Computed properties of Cs2TaOBr5 (I4mm)

Cs2TaOBr5 was derived from Cs2TaOCl5 (I4mm) by replacing Cl by Br.

How was it computed?
Structure relaxed by HSE06 in the program VASP. Also run on that structure: G0W0@HSE06 (VASP). Relaxed separately: r2SCAN (VASP).

Computing times, on virtual CPUs of a shared Intel Xeon server
Method | k-points | One run
HSE06 (VASP) | 2×2×2 | not given
r2SCAN (VASP) | 5×5×5 | not given
rSCAN (Quantum ESPRESSO) | 5×5×5 | 36 min on 4 CPUs
TASK (GPAW) | 5×5×5 | not given
DD-RSH-CAM (VASP) | 3×3×3 | not given
G0W0@HSE06 (VASP) | 2×2×2 | not given
evGW0@PBEsol (VASP) | 2×2×2 | not given
One run is the wall time to compute the 9-atom cell from scratch, at fixed geometry with those k-points, plus any analysis of its bands, orbitals and charges, which differs between methods. One run of DD-RSH-CAM (VASP) leaves out the run for its permittivity. Semilocal runs correct the energies, forces and stresses of HSE06 (VASP) for a coarse k-mesh, and a single run's time leaves them out.

The G0W0@HSE06 gap is rough, as its basis and k-mesh aren't fully converged. The formation energy's elemental references include the Br2 molecule. The HSE06 k-mesh is coarse, which can put its gap about 0.05 eV off.

Where are the atoms?
The crystal is tetragonal (I4mm). Its primitive cell in extended XYZ format, in Å:
9
Lattice="-3.7837 3.7837 5.7085 3.7837 -3.7837 5.7085 3.7837 3.7837 -5.7085" pbc="T T T"
O 0 0 0.888
Br 0 0 5.442
Br 1.807 1.807 2.849
Br -1.807 1.807 2.849
Br 1.976 1.976 -2.86
Br 1.807 -1.807 2.849
Cs 3.784 0 5.703
Cs 0 3.784 5.703
Ta 0 0 2.617

What does the calculation predict?
Property | HSE06 | G0W0@HSE06 | r2SCAN
Band gap (eV) | 3.15 | 4.89 | 2.28
Formation energy (eV/atom) | −1.798 | n/a | −1.943
Volume per atom (Å³) | 36.32 | n/a | 34.91
Harmonic-mean electron mass (m_e) | 1.397 | n/a | n/a

In HSE06 the gap is indirect; the valence edge is mainly Br p; the conduction edge is mainly Ta d. The self-consistent evGW0@PBEsol in the program VASP gives a band gap of 4.88 eV. Local-orbital LDA in the program SIESTA disagrees on the volume per atom, giving 29.73 Å³.

What is known of its stability?
At 0 K, PBEsol in the program VASP finds a vibration that is very soft or unstable.